Relaxed structures: Y2Pt3AuAl4

One point defect at a time was put into Y2Pt3AuAl4: Al vacancy (site 1 of 3); Au-on-Y antisite; Au interstitial. The perfect cell has 30 atoms. Its lattice was held, and the atoms relaxed.

Y2Pt3AuAl4 (P-4m2), relaxed in r2SCAN:
{"group": "P-4m2", "cell": {"a": 4.229, "c": 10.405}, "sites": [["Al", "1c", 0.5, 0.5, 0.5], ["Al", "1d", 0, 0, 0.5], ["Al", "2g", 0, 0.5, 0.1337], ["Au", "1b", 0.5, 0.5, 0], ["Pt", "1a", 0, 0, 0], ["Pt", "2g", 0, 0.5, 0.367], ["Y", "2g", 0, 0.5, 0.7449]]}

Y2Pt3AuAl4 (P-4m2), relaxed in PBEsol:
{"group": "P-4m2", "cell": {"a": 4.191, "c": 10.436}, "sites": [["Al", "1c", 0.5, 0.5, 0.5], ["Al", "1d", 0, 0, 0.5], ["Al", "2g", 0, 0.5, 0.1344], ["Au", "1b", 0.5, 0.5, 0], ["Pt", "1a", 0, 0, 0], ["Pt", "2g", 0, 0.5, 0.3663], ["Y", "2g", 0, 0.5, 0.7451]]}

Y2Pt3AuAl4 (P-4m2), relaxed in r2SCAN+rVV10:
{"group": "P-4m2", "cell": {"a": 4.207, "c": 10.419}, "sites": [["Al", "1c", 0.5, 0.5, 0.5], ["Al", "1d", 0, 0, 0.5], ["Al", "2g", 0, 0.5, 0.134], ["Au", "1b", 0.5, 0.5, 0], ["Pt", "1a", 0, 0, 0], ["Pt", "2g", 0, 0.5, 0.3665], ["Y", "2g", 0, 0.5, 0.7449]]}

A neutral Al vacancy (site 1 of 3) in Y2Pt3AuAl4 (P-4m2), 30-atom cell, relaxed in r2SCAN:
{"group": "C222", "cell": {"a": 5.981, "b": 17.944, "c": 10.405}, "sites": [["Al", "2d", 0, 0, 0.5], ["Al", "4h", 0, 0.1641, 0.5], ["Al", "4h", 0, 0.3326, 0.5], ["Al", "4k", 0.25, 0.25, 0.1328], ["Al", "8l", 0.2499, 0.4173, 0.8636], ["Au", "2b", 0, 0.5, 0], ["Au", "4g", 0, 0.1657, 0], ["Pt", "2a", 0, 0, 0], ["Pt", "4g", 0, 0.3344, 0], ["Pt", "4k", 0.25, 0.25, 0.368], ["Pt", "8l", 0.2361, 0.4209, 0.628], ["Y", "4k", 0.25, 0.25, 0.7471], ["Y", "8l", 0.2486, 0.4173, 0.2572]]}

A neutral Al vacancy (site 1 of 3) in Y2Pt3AuAl4 (P-4m2), 30-atom cell, relaxed in PBEsol:
{"group": "C222", "cell": {"a": 5.927, "b": 17.782, "c": 10.436}, "sites": [["Al", "2d", 0, 0, 0.5], ["Al", "4h", 0, 0.1629, 0.5], ["Al", "4h", 0, 0.3328, 0.5], ["Al", "4k", 0.25, 0.25, 0.1343], ["Al", "8l", 0.2499, 0.417, 0.8621], ["Au", "2b", 0, 0.5, 0], ["Au", "4g", 0, 0.1658, 0], ["Pt", "2a", 0, 0, 0], ["Pt", "4g", 0, 0.3344, 0], ["Pt", "4k", 0.25, 0.25, 0.3684], ["Pt", "8l", 0.2299, 0.4233, 0.6276], ["Y", "4k", 0.25, 0.25, 0.7463], ["Y", "8l", 0.2497, 0.0829, 0.2563]]}

A neutral Al vacancy (site 1 of 3) in Y2Pt3AuAl4 (P-4m2), 30-atom cell, relaxed in r2SCAN+rVV10:
{"group": "C222", "cell": {"a": 5.949, "b": 17.847, "c": 10.419}, "sites": [["Al", "2d", 0, 0, 0.5], ["Al", "4h", 0, 0.1638, 0.5], ["Al", "4h", 0, 0.3325, 0.5], ["Al", "4k", 0.25, 0.25, 0.1331], ["Al", "8l", 0.2496, 0.4173, 0.863], ["Au", "2b", 0, 0.5, 0], ["Au", "4g", 0, 0.1656, 0], ["Pt", "2a", 0, 0, 0], ["Pt", "4g", 0, 0.3344, 0], ["Pt", "4k", 0.25, 0.25, 0.3676], ["Pt", "8l", 0.2337, 0.4218, 0.628], ["Y", "4k", 0.25, 0.25, 0.7468], ["Y", "8l", 0.2498, 0.4171, 0.2569]]}

A neutral Au-on-Y antisite in Y2Pt3AuAl4 (P-4m2), 30-atom cell, relaxed in r2SCAN:
30
Lattice="4.2294 4.2294 0 -8.4589 4.2294 0 0 0 10.4049" pbc="T T T"
Pt 0.031 4.232 0.011
Pt 4.199 4.227 0.011
Au -2.115 6.344 0.05
Pt -4.229 4.229 0.052
Al -2.057 4.186 1.414
Al -6.402 4.272 1.414
Al 2.115 4.229 1.453
Au 0 2.115 2.344
Y -4.266 2.16 2.656
Y -4.193 6.299 2.656
Pt -6.362 4.245 3.827
Pt -2.097 4.214 3.827
Pt 2.115 4.229 3.861
Al -0.003 0.022 5.194
Al -2.088 2.113 5.19
Al 2.088 2.116 5.19
Al -4.229 4.229 5.19
Al 0.003 4.208 5.194
Al -2.115 6.344 5.19
Pt -4.226 2.115 6.59
Pt 0 2.115 6.621
Pt -4.233 6.343 6.59
Y -6.359 4.247 7.754
Y -2.1 4.212 7.754
Y 2.115 4.229 7.76
Al 0 2.115 9.036
Al -4.195 6.333 9.032
Al -0.034 6.356 9.032
Au -2.136 2.104 10.387
Au -6.323 6.355 10.387

A neutral Au-on-Y antisite in Y2Pt3AuAl4 (P-4m2), 30-atom cell, relaxed in PBEsol:
30
Lattice="4.1914 4.1914 0 -8.3827 4.1914 0 0 0 10.4357" pbc="T T T"
Pt 0.027 4.198 0.002
Pt 4.164 4.184 0.002
Pt -4.191 4.191 0.055
Au -2.096 6.287 0.055
Al -2.032 4.141 1.424
Al -6.35 4.242 1.424
Al 2.096 4.191 1.453
Au 0 2.096 2.489
Y -4.23 2.144 2.661
Y -4.153 6.239 2.661
Pt -6.307 4.209 3.827
Pt -2.075 4.173 3.827
Pt 2.096 4.191 3.852
Al -0.005 0.029 5.202
Al -2.061 2.092 5.198
Al 2.061 2.099 5.198
Al -4.191 4.191 5.201
Al 0.005 4.162 5.202
Al -2.096 6.287 5.202
Pt -4.181 2.091 6.607
Pt -4.202 6.292 6.607
Pt 0 2.096 6.658
Y -6.302 4.209 7.769
Y -2.081 4.173 7.769
Y 2.096 4.191 7.776
Al -4.232 2.116 9.042
Al -4.151 6.267 9.042
Al 0 2.096 9.065
Au -2.118 2.084 10.414
Au -6.264 6.299 10.414

A neutral Au-on-Y antisite in Y2Pt3AuAl4 (P-4m2), 30-atom cell, relaxed in r2SCAN+rVV10:
30
Lattice="4.2066 4.2066 0 -8.4131 4.2066 0 0 0 10.4189" pbc="T T T"
Pt 0.028 4.209 0.008
Pt 4.178 4.204 0.008
Pt -4.207 4.207 0.054
Au -2.103 6.31 0.055
Al -2.045 4.162 1.421
Al -6.368 4.251 1.421
Al 2.103 4.207 1.453
Au 0 2.103 2.363
Y -4.243 2.148 2.659
Y -4.17 6.266 2.659
Pt -6.332 4.227 3.826
Pt -2.081 4.186 3.826
Pt 2.103 4.207 3.855
Al -0.006 0.024 5.2
Al -2.075 2.099 5.197
Al 2.075 2.107 5.197
Al -4.207 4.207 5.194
Al 0.006 4.183 5.2
Al -2.103 6.31 5.194
Pt -4.203 2.103 6.603
Pt 0 2.103 6.638
Pt -4.211 6.31 6.603
Y -6.325 4.222 7.764
Y -2.088 4.191 7.764
Y 2.103 4.207 7.771
Al 0 2.103 9.047
Al -4.171 6.296 9.041
Al -0.035 6.324 9.041
Au -2.123 2.094 10.402
Au -6.29 6.319 10.402
